Relaxed structures: Zr3N4

In Zr3N4, every Zr atom was replaced by Ti, Sn or Hf. Each began in the structure of Zr3N4, and the atoms and the lattice relaxed within its symmetry.

Zr3N4 (Pnma), relaxed in PBEsol (our DFT code):
{"group": "Pnma", "cell": {"a": 9.66, "b": 3.266, "c": 10.77}, "sites": [["N", "4c", 0.0037, 0.25, 0.2264], ["N", "4c", 0.1026, 0.75, 0.5282], ["N", "4c", 0.1443, 0.75, 0.0186], ["N", "4c", 0.2353, 0.75, 0.2865], ["Zr", "4c", 0.0688, 0.25, 0.8765], ["Zr", "4c", 0.1083, 0.25, 0.4069], ["Zr", "4c", 0.2325, 0.25, 0.1491]]}

Zr3N4 (Pnma), relaxed in GAM (VASP):
{"group": "Pnma", "cell": {"a": 10.004, "b": 3.292, "c": 10.831}, "sites": [["N", "4c", 0.0088, 0.25, 0.2253], ["N", "4c", 0.1035, 0.75, 0.5258], ["N", "4c", 0.143, 0.75, 0.0161], ["N", "4c", 0.2417, 0.75, 0.2807], ["Zr", "4c", 0.0707, 0.25, 0.872], ["Zr", "4c", 0.1057, 0.25, 0.4059], ["Zr", "4c", 0.228, 0.25, 0.1427]]}

Zr3N4 (Pnma), relaxed in HSE06 (our DFT code):
{"group": "Pnma", "cell": {"a": 9.742, "b": 3.271, "c": 10.777}, "sites": [["N", "4c", 0.0061, 0.25, 0.2253], ["N", "4c", 0.1029, 0.75, 0.5277], ["N", "4c", 0.1434, 0.75, 0.0181], ["N", "4c", 0.2374, 0.75, 0.2849], ["Zr", "4c", 0.0687, 0.25, 0.8752], ["Zr", "4c", 0.1072, 0.25, 0.4068], ["Zr", "4c", 0.231, 0.25, 0.1474]]}

Zr3N4 (Pnma), relaxed in HSEsol+SOC (our DFT code):
{"group": "Pnma", "cell": {"a": 9.636, "b": 3.257, "c": 10.73}, "sites": [["N", "4c", 0.0044, 0.25, 0.226], ["N", "4c", 0.1027, 0.75, 0.5278], ["N", "4c", 0.144, 0.75, 0.0185], ["N", "4c", 0.2361, 0.75, 0.2858], ["Zr", "4c", 0.0684, 0.25, 0.876], ["Zr", "4c", 0.1079, 0.25, 0.4069], ["Zr", "4c", 0.2325, 0.25, 0.1487]]}

Ti3N4 (Pnma), relaxed in PBEsol (our DFT code):
{"group": "Pnma", "cell": {"a": 9.213, "b": 2.985, "c": 9.935}, "sites": [["N", "4c", 0.0076, 0.25, 0.2261], ["N", "4c", 0.1035, 0.75, 0.5334], ["N", "4c", 0.1422, 0.75, 0.0169], ["N", "4c", 0.2383, 0.75, 0.2875], ["Ti", "4c", 0.069, 0.25, 0.8764], ["Ti", "4c", 0.1102, 0.25, 0.4075], ["Ti", "4c", 0.2244, 0.25, 0.1458]]}

Ti3N4 (Pnma), relaxed in HSEsol+SOC (our DFT code):
{"group": "Pnma", "cell": {"a": 9.182, "b": 2.971, "c": 9.879}, "sites": [["N", "4c", 0.0089, 0.25, 0.2253], ["N", "4c", 0.1036, 0.75, 0.5322], ["N", "4c", 0.1418, 0.75, 0.0163], ["N", "4c", 0.2398, 0.75, 0.2858], ["Ti", "4c", 0.0687, 0.25, 0.8751], ["Ti", "4c", 0.1094, 0.25, 0.4075], ["Ti", "4c", 0.2238, 0.25, 0.1448]]}

Sn3N4 (Pnma), unstable to distortion according to a learned potential, relaxed in GAM (VASP):
{"group": "Pnma", "cell": {"a": 10.643, "b": 3.352, "c": 10.787}, "sites": [["N", "4c", 0.0379, 0.25, 0.2194], ["N", "4c", 0.1094, 0.75, 0.5148], ["N", "4c", 0.1214, 0.75, 0.008], ["N", "4c", 0.2235, 0.25, 0.7558], ["Sn", "4c", 0.0614, 0.25, 0.8744], ["Sn", "4c", 0.0871, 0.25, 0.4017], ["Sn", "4c", 0.2268, 0.25, 0.1401]]}

Sn3N4 (Pnma), unstable to distortion according to a learned potential, relaxed in HSE06 (our DFT code):
{"group": "Pnma", "cell": {"a": 10.284, "b": 3.246, "c": 10.562}, "sites": [["N", "4c", 0.0317, 0.25, 0.2213], ["N", "4c", 0.1099, 0.75, 0.5209], ["N", "4c", 0.125, 0.75, 0.0096], ["N", "4c", 0.2369, 0.25, 0.7668], ["Sn", "4c", 0.0644, 0.25, 0.8733], ["Sn", "4c", 0.0969, 0.25, 0.4018], ["Sn", "4c", 0.2227, 0.25, 0.1389]]}

Sn3N4 (Pnma), unstable to distortion according to a learned potential, relaxed in HSEsol+SOC (our DFT code):
{"group": "Pnma", "cell": {"a": 10.19, "b": 3.22, "c": 10.497}, "sites": [["N", "4c", 0.0305, 0.25, 0.2215], ["N", "4c", 0.1098, 0.75, 0.5223], ["N", "4c", 0.1257, 0.75, 0.0098], ["N", "4c", 0.2397, 0.25, 0.7693], ["Sn", "4c", 0.0649, 0.25, 0.8733], ["Sn", "4c", 0.0988, 0.25, 0.4019], ["Sn", "4c", 0.2221, 0.25, 0.1389]]}

Hf3N4 (Pnma), relaxed in HSEsol+SOC (our DFT code):
{"group": "Pnma", "cell": {"a": 9.669, "b": 3.218, "c": 10.63}, "sites": [["Hf", "4c", 0.0691, 0.25, 0.8758], ["Hf", "4c", 0.1071, 0.25, 0.407], ["Hf", "4c", 0.2285, 0.25, 0.1474], ["N", "4c", 0.0076, 0.25, 0.2248], ["N", "4c", 0.1031, 0.75, 0.5296], ["N", "4c", 0.1422, 0.75, 0.0179], ["N", "4c", 0.2375, 0.75, 0.2858]]}

Ti3N4 (Pnma), held on the lattice of Zr3N4, relaxed in PBEsol (our DFT code):
{"group": "Pnma", "cell": {"a": 9.66, "b": 3.266, "c": 10.77}, "sites": [["N", "4c", 0.0316, 0.25, 0.2229], ["N", "4c", 0.1011, 0.75, 0.5105], ["N", "4c", 0.1516, 0.75, 0.9956], ["N", "4c", 0.2224, 0.25, 0.7362], ["Ti", "4c", 0.083, 0.25, 0.8493], ["Ti", "4c", 0.0866, 0.25, 0.4121], ["Ti", "4c", 0.2044, 0.25, 0.119]]}

Ti3N4 (Pnma), held on the lattice of Zr3N4, relaxed in r2SCAN (our DFT code):
{"group": "Pnma", "cell": {"a": 9.798, "b": 3.282, "c": 10.817}, "sites": [["N", "4c", 0.0329, 0.25, 0.2237], ["N", "4c", 0.1009, 0.75, 0.5063], ["N", "4c", 0.1493, 0.75, 0.9988], ["N", "4c", 0.2173, 0.25, 0.7338], ["Ti", "4c", 0.0787, 0.25, 0.4102], ["Ti", "4c", 0.0819, 0.25, 0.8466], ["Ti", "4c", 0.2032, 0.25, 0.1165]]}

Ti3N4 (Pnma), held on the lattice of Zr3N4, relaxed in HSE06 (our DFT code):
{"group": "Pnma", "cell": {"a": 9.743, "b": 3.271, "c": 10.777}, "sites": [["N", "4c", 0.0349, 0.25, 0.2244], ["N", "4c", 0.1003, 0.75, 0.5059], ["N", "4c", 0.1505, 0.75, 0.9997], ["N", "4c", 0.2147, 0.25, 0.7328], ["Ti", "4c", 0.0794, 0.25, 0.4104], ["Ti", "4c", 0.0806, 0.25, 0.8443], ["Ti", "4c", 0.204, 0.25, 0.1144]]}

Ti3N4 (Pnma), held on the lattice of Zr3N4, relaxed in HSEsol+SOC (our DFT code):
{"group": "Pnma", "cell": {"a": 9.635, "b": 3.257, "c": 10.731}, "sites": [["N", "4c", 0.0352, 0.25, 0.2239], ["N", "4c", 0.0999, 0.75, 0.5091], ["N", "4c", 0.1552, 0.75, 0.9945], ["N", "4c", 0.2172, 0.25, 0.732], ["Ti", "4c", 0.0815, 0.25, 0.844], ["Ti", "4c", 0.0867, 0.25, 0.4122], ["Ti", "4c", 0.2066, 0.25, 0.1144]]}
